Crystal record: KBa2BiO (P4/mmm)

KBa2BiO was modelled from KBa2SbO (P4/mmm) by replacing Sb by Bi.

HSE06: hybrid DFT (VASP), gave the structure
r2SCAN: meta-GGA DFT (VASP), relaxed for itself
MACE-MPA-0: machine-learned potential, relaxed for itself
mBJ: DFT with a model potential (VASP), at the HSE06 geometry

Computing times, on virtual CPUs of a shared AMD EPYC server
Method | k-points | One run
HSE06 (VASP) | 3×3×3 | 5.3 min on 4 CPUs
r2SCAN (VASP) | 5×5×5 | 2.5 min on 1 CPU
mBJ (VASP) | 5×5×5 | 4 min on 1 CPU
mTASK (VASP) | 5×5×5 | 14 min on 1 CPU
PBEsol0 (VASP) | 3×3×3 | 3 min on 4 CPUs
MACE-MPA-0 | n/a | under 1 s on 1 CPU
One run is the wall time to compute the 5-atom cell from scratch, at fixed geometry with those k-points, plus any analysis of its bands, orbitals and charges, which differs between methods. Semilocal runs correct the energies, forces and stresses of HSE06 (VASP) for a coarse k-mesh, and a single run's time leaves them out.

Spin-orbit coupling is left out of the properties listed below, though the crystal holds Bi. The HSE06 k-mesh is coarse, which can put its gap about 0.05 eV off.

The crystal is tetragonal (P4/mmm). Its primitive cell in extended XYZ format, in Å:
5
Lattice="5.4236 0 0 0 5.4236 0 0 0 5.3321" pbc="T T T"
O 0 0 2.666
K 0 0 0
Bi 2.712 2.712 0
Ba 0 2.712 2.666
Ba 2.712 0 2.666

Property | Method and value
Band gap (eV) | HSE06 gives 0.73, r2SCAN gives 0.54, mBJ gives 0.78
Formation energy (eV/atom) | HSE06 gives −1.551, r2SCAN gives −1.683, MACE-MPA-0 gives −1.451
Volume per atom (Å³) | HSE06 gives 31.37, r2SCAN gives 31.45, MACE-MPA-0 gives 32.47
Bulk modulus (GPa) | MACE-MPA-0 gives 38
Harmonic-mean electron mass (m_e) | r2SCAN gives 0.153, mBJ gives 0.219
Harmonic-mean hole mass (m_e) | r2SCAN gives 0.24, mBJ gives 0.32

In HSE06 the gap is direct; the valence edge is mainly Bi p; the conduction edge is mainly Ba d. mTASK in the program VASP disagrees on the band gap, giving 1.51 eV. The hybrid PBEsol0 in the program VASP disagrees on the band gap, giving 1.34 eV.

At 0 K, PBEsol in the program VASP finds no imaginary vibration at the zone centre, though MACE-MPA-0 finds it unstable, with imaginary vibration at the zone centre (down to 94i cm⁻¹).